Relaxed structures: NbN

In NbN, one Nb atom in 18 was replaced by Cu, Pd or Pt. All runs used one cell of 36 atoms, in which the atoms and the lattice relaxed.

NbN (P63/mmc), relaxed in r2SCAN+D3(BJ)-ATM:
{"group": "P6_3/mmc", "cell": {"a": 2.963, "c": 5.569}, "sites": [["N", "2a", 0, 0, 0], ["Nb", "2c", "1/3", "2/3", 0.25]]}

NbN (P63/mmc), relaxed in HSE03:
{"group": "P6_3/mmc", "cell": {"a": 2.954, "c": 5.541}, "sites": [["N", "2a", 0, 0, 0], ["Nb", "2c", "1/3", "2/3", 0.25]]}

Cu substituting for Nb in NbN (P63/mmc), 1 in 18, relaxed in r2SCAN:
{"group": "R3m", "cell": {"a": 8.922, "c": 16.625}, "sites": [["Cu", "3a", 0, 0, 0.804], ["N", "9b", 0.1016, 0.5508, 0.3872], ["N", "9b", 0.1029, 0.5514, 0.5564], ["N", "9b", 0.1104, 0.5552, 0.8888], ["N", "9b", 0.1104, 0.2208, 0.5561], ["N", "9b", 0.1109, 0.5554, 0.0566], ["N", "9b", 0.1109, 0.2218, 0.0551], ["Nb", "3a", 0, 0, 0.1388], ["Nb", "3a", 0, 0, 0.4728], ["Nb", "9b", 0.2218, 0.1109, 0.3062], ["Nb", "9b", 0.222, 0.111, 0.9694], ["Nb", "9b", 0.222, 0.111, 0.6411], ["Nb", "18c", 0.002, 0.3337, 0.8056]]}

Cu substituting for Nb in NbN (P63/mmc), 1 in 18, relaxed in PBEsol:
{"group": "R3m", "cell": {"a": 8.884, "c": 16.426}, "sites": [["Cu", "3a", 0, 0, 0.8055], ["N", "9b", 0.1019, 0.551, 0.387], ["N", "9b", 0.1033, 0.5516, 0.5563], ["N", "9b", 0.1104, 0.2207, 0.5561], ["N", "9b", 0.1105, 0.5553, 0.889], ["N", "9b", 0.1108, 0.2215, 0.055], ["N", "9b", 0.111, 0.5555, 0.0566], ["Nb", "3a", 0, 0, 0.1389], ["Nb", "3a", 0, 0, 0.4728], ["Nb", "9b", 0.2215, 0.1108, 0.3063], ["Nb", "9b", 0.2217, 0.1108, 0.9693], ["Nb", "9b", 0.2221, 0.111, 0.641], ["Nb", "18c", 0.0016, 0.3333, 0.8055]]}

Cu substituting for Nb in NbN (P63/mmc), 1 in 18, relaxed in r2SCAN+D3(BJ)-ATM:
{"group": "R3m", "cell": {"a": 8.904, "c": 16.588}, "sites": [["Cu", "3a", 0, 0, 0.8032], ["N", "9b", 0.1017, 0.5508, 0.3872], ["N", "9b", 0.1031, 0.5516, 0.5563], ["N", "9b", 0.1104, 0.2208, 0.5561], ["N", "9b", 0.1104, 0.5552, 0.8889], ["N", "9b", 0.1108, 0.5554, 0.0567], ["N", "9b", 0.1109, 0.2217, 0.0551], ["Nb", "3a", 0, 0, 0.1388], ["Nb", "3a", 0, 0, 0.4729], ["Nb", "9b", 0.2218, 0.1109, 0.3063], ["Nb", "9b", 0.2219, 0.1109, 0.9693], ["Nb", "9b", 0.2221, 0.111, 0.6411], ["Nb", "18c", 0.002, 0.3338, 0.8056]]}

Cu substituting for Nb in NbN (P63/mmc), 1 in 18, relaxed in HSE06:
{"group": "R3m", "cell": {"a": 8.873, "c": 16.499}, "sites": [["Cu", "3a", 0, 0, 0.8036], ["N", "9b", 0.1003, 0.5501, 0.387], ["N", "9b", 0.1018, 0.5509, 0.5564], ["N", "9b", 0.1101, 0.2203, 0.5562], ["N", "9b", 0.1103, 0.5552, 0.8888], ["N", "9b", 0.1109, 0.2217, 0.0551], ["N", "9b", 0.111, 0.2221, 0.39], ["Nb", "3a", 0, 0, 0.1388], ["Nb", "3a", 0, 0, 0.473], ["Nb", "9b", 0.222, 0.111, 0.3064], ["Nb", "9b", 0.2222, 0.1111, 0.6412], ["Nb", "9b", 0.2222, 0.1111, 0.9691], ["Nb", "18c", 0.0024, 0.3343, 0.8056]]}

Cu substituting for Nb in NbN (P63/mmc), 1 in 18, relaxed in HSE03:
{"group": "R3m", "cell": {"a": 8.881, "c": 16.496}, "sites": [["Cu", "3a", 0, 0, 0.8036], ["N", "9b", 0.1003, 0.5501, 0.387], ["N", "9b", 0.1018, 0.5509, 0.5564], ["N", "9b", 0.1102, 0.2204, 0.5562], ["N", "9b", 0.1104, 0.5552, 0.8889], ["N", "9b", 0.1108, 0.2216, 0.0551], ["N", "9b", 0.1111, 0.2222, 0.3901], ["Nb", "3a", 0, 0, 0.1388], ["Nb", "3a", 0, 0, 0.473], ["Nb", "9b", 0.2219, 0.1109, 0.3064], ["Nb", "9b", 0.2221, 0.111, 0.9691], ["Nb", "9b", 0.2221, 0.1111, 0.6412], ["Nb", "18c", 0.0023, 0.3343, 0.8056]]}

Pd substituting for Nb in NbN (P63/mmc), 1 in 18, relaxed in r2SCAN:
{"group": "R3m", "cell": {"a": 8.951, "c": 16.664}, "sites": [["N", "9b", 0.0879, 0.544, 0.3866], ["N", "9b", 0.0946, 0.5473, 0.5586], ["N", "9b", 0.1088, 0.5544, 0.0583], ["N", "9b", 0.1101, 0.5551, 0.8895], ["N", "9b", 0.1109, 0.2219, 0.056], ["N", "9b", 0.111, 0.2219, 0.5565], ["Nb", "3a", 0, 0, 0.1395], ["Nb", "3a", 0, 0, 0.4739], ["Nb", "9b", 0.2195, 0.1098, 0.9685], ["Nb", "9b", 0.2197, 0.1099, 0.3081], ["Nb", "9b", 0.2211, 0.1106, 0.6416], ["Nb", "18c", 0.004, 0.3357, 0.8068], ["Pd", "3a", 0, 0, 0.7895]]}

Pd substituting for Nb in NbN (P63/mmc), 1 in 18, relaxed in PBEsol:
{"group": "R3m", "cell": {"a": 8.913, "c": 16.461}, "sites": [["N", "9b", 0.0883, 0.5441, 0.3866], ["N", "9b", 0.0958, 0.5479, 0.5585], ["N", "9b", 0.1091, 0.5546, 0.0582], ["N", "9b", 0.1103, 0.5551, 0.8898], ["N", "9b", 0.1106, 0.2212, 0.5567], ["N", "9b", 0.1107, 0.2214, 0.0559], ["Nb", "3a", 0, 0, 0.1396], ["Nb", "3a", 0, 0, 0.4738], ["Nb", "9b", 0.2194, 0.1097, 0.9683], ["Nb", "9b", 0.2197, 0.1099, 0.3082], ["Nb", "9b", 0.2213, 0.1106, 0.6417], ["Nb", "18c", 0.0031, 0.3347, 0.8069], ["Pd", "3a", 0, 0, 0.7883]]}

Pd substituting for Nb in NbN (P63/mmc), 1 in 18, relaxed in r2SCAN+D3(BJ)-ATM:
{"group": "R3m", "cell": {"a": 8.932, "c": 16.63}, "sites": [["N", "9b", 0.0881, 0.544, 0.3844], ["N", "9b", 0.0948, 0.5474, 0.5563], ["N", "9b", 0.1088, 0.5544, 0.056], ["N", "9b", 0.1101, 0.5551, 0.8872], ["N", "9b", 0.1109, 0.2219, 0.0538], ["N", "9b", 0.1109, 0.2219, 0.5542], ["Nb", "3a", 0, 0, 0.1372], ["Nb", "3a", 0, 0, 0.4716], ["Nb", "9b", 0.2195, 0.1097, 0.9662], ["Nb", "9b", 0.2197, 0.1099, 0.3058], ["Nb", "9b", 0.2212, 0.1106, 0.6393], ["Nb", "18c", 0.0039, 0.3356, 0.8045], ["Pd", "3a", 0, 0, 0.7872]]}

Pd substituting for Nb in NbN (P63/mmc), 1 in 18, relaxed in HSE06:
{"group": "R3m", "cell": {"a": 8.897, "c": 16.546}, "sites": [["N", "9b", 0.0871, 0.5436, 0.3867], ["N", "9b", 0.0939, 0.547, 0.5585], ["N", "9b", 0.1088, 0.5544, 0.0585], ["N", "9b", 0.1102, 0.5551, 0.8895], ["N", "9b", 0.1109, 0.2218, 0.0561], ["N", "9b", 0.1109, 0.2218, 0.5564], ["Nb", "3a", 0, 0, 0.1396], ["Nb", "3a", 0, 0, 0.474], ["Nb", "9b", 0.2194, 0.1097, 0.9683], ["Nb", "9b", 0.2196, 0.1098, 0.3082], ["Nb", "9b", 0.2212, 0.1106, 0.6417], ["Nb", "18c", 0.0045, 0.3364, 0.8068], ["Pd", "3a", 0, 0, 0.7891]]}

Pd substituting for Nb in NbN (P63/mmc), 1 in 18, relaxed in HSE03:
{"group": "R3m", "cell": {"a": 8.906, "c": 16.541}, "sites": [["N", "9b", 0.087, 0.5435, 0.3866], ["N", "9b", 0.094, 0.547, 0.5586], ["N", "9b", 0.1088, 0.5544, 0.0584], ["N", "9b", 0.1102, 0.5551, 0.8895], ["N", "9b", 0.1109, 0.2217, 0.056], ["N", "9b", 0.1109, 0.2218, 0.5564], ["Nb", "3a", 0, 0, 0.1395], ["Nb", "3a", 0, 0, 0.474], ["Nb", "9b", 0.2193, 0.1096, 0.9682], ["Nb", "9b", 0.2196, 0.1098, 0.3082], ["Nb", "9b", 0.2211, 0.1106, 0.6417], ["Nb", "18c", 0.0043, 0.3362, 0.8068], ["Pd", "3a", 0, 0, 0.7891]]}

Pt substituting for Nb in NbN (P63/mmc), 1 in 18, relaxed in r2SCAN:
{"group": "R3m", "cell": {"a": 8.944, "c": 16.736}, "sites": [["N", "9b", 0.0881, 0.544, 0.5564], ["N", "9b", 0.0954, 0.5477, 0.3845], ["N", "9b", 0.1096, 0.5548, 0.8882], ["N", "9b", 0.1097, 0.5549, 0.0565], ["N", "9b", 0.1099, 0.5549, 0.2215], ["N", "9b", 0.1107, 0.5553, 0.7219], ["Nb", "3a", 0, 0, 0.1386], ["Nb", "3a", 0, 0, 0.473], ["Nb", "9b", 0.2183, 0.1091, 0.3069], ["Nb", "9b", 0.2203, 0.1102, 0.9693], ["Nb", "9b", 0.2213, 0.1106, 0.6402], ["Nb", "18c", 0.0034, 0.3346, 0.8044], ["Pt", "3a", 0, 0, 0.8257]]}

Pt substituting for Nb in NbN (P63/mmc), 1 in 18, relaxed in PBEsol:
{"group": "R3m", "cell": {"a": 8.908, "c": 16.526}, "sites": [["N", "9b", 0.0884, 0.5442, 0.5566], ["N", "9b", 0.097, 0.5485, 0.3845], ["N", "9b", 0.1096, 0.5548, 0.8884], ["N", "9b", 0.1101, 0.5551, 0.0564], ["N", "9b", 0.1103, 0.5551, 0.2216], ["N", "9b", 0.1111, 0.5556, 0.7217], ["Nb", "3a", 0, 0, 0.1387], ["Nb", "3a", 0, 0, 0.4729], ["Nb", "9b", 0.2182, 0.1091, 0.3071], ["Nb", "9b", 0.2202, 0.1101, 0.9692], ["Nb", "9b", 0.2215, 0.1108, 0.6401], ["Nb", "18c", 0.0026, 0.3337, 0.8043], ["Pt", "3a", 0, 0, 0.8259]]}

Pt substituting for Nb in NbN (P63/mmc), 1 in 18, relaxed in r2SCAN+D3(BJ)-ATM:
{"group": "R3m", "cell": {"a": 8.925, "c": 16.7}, "sites": [["N", "9b", 0.0882, 0.5441, 0.5564], ["N", "9b", 0.0956, 0.5478, 0.3846], ["N", "9b", 0.1096, 0.5548, 0.8882], ["N", "9b", 0.1097, 0.5549, 0.0565], ["N", "9b", 0.1099, 0.555, 0.2215], ["N", "9b", 0.1107, 0.5554, 0.7219], ["Nb", "3a", 0, 0, 0.1386], ["Nb", "3a", 0, 0, 0.473], ["Nb", "9b", 0.2183, 0.1092, 0.3069], ["Nb", "9b", 0.2203, 0.1102, 0.9693], ["Nb", "9b", 0.2213, 0.1106, 0.6402], ["Nb", "18c", 0.0033, 0.3345, 0.8044], ["Pt", "3a", 0, 0, 0.8256]]}

Pt substituting for Nb in NbN (P63/mmc), 1 in 18, relaxed in HSE06:
{"group": "R3m", "cell": {"a": 8.888, "c": 16.618}, "sites": [["N", "9b", 0.0886, 0.5443, 0.556], ["N", "9b", 0.094, 0.547, 0.3846], ["N", "9b", 0.1095, 0.5547, 0.8882], ["N", "9b", 0.1098, 0.5549, 0.0567], ["N", "9b", 0.1101, 0.5551, 0.2215], ["N", "9b", 0.1108, 0.5554, 0.7219], ["Nb", "3a", 0, 0, 0.1387], ["Nb", "3a", 0, 0, 0.473], ["Nb", "9b", 0.2183, 0.1092, 0.3069], ["Nb", "9b", 0.2202, 0.1101, 0.9691], ["Nb", "9b", 0.2213, 0.1106, 0.6405], ["Nb", "18c", 0.0038, 0.3353, 0.8044], ["Pt", "3a", 0, 0, 0.8251]]}

Pt substituting for Nb in NbN (P63/mmc), 1 in 18, relaxed in HSE03:
{"group": "R3m", "cell": {"a": 8.897, "c": 16.611}, "sites": [["N", "9b", 0.0885, 0.5442, 0.5562], ["N", "9b", 0.0943, 0.5471, 0.3846], ["N", "9b", 0.1095, 0.5547, 0.8882], ["N", "9b", 0.1098, 0.5549, 0.0567], ["N", "9b", 0.1101, 0.5551, 0.2216], ["N", "9b", 0.1109, 0.5554, 0.7219], ["Nb", "3a", 0, 0, 0.1387], ["Nb", "3a", 0, 0, 0.473], ["Nb", "9b", 0.2183, 0.1091, 0.3069], ["Nb", "9b", 0.2202, 0.1101, 0.9691], ["Nb", "9b", 0.2213, 0.1106, 0.6404], ["Nb", "18c", 0.0036, 0.3351, 0.8044], ["Pt", "3a", 0, 0, 0.8251]]}
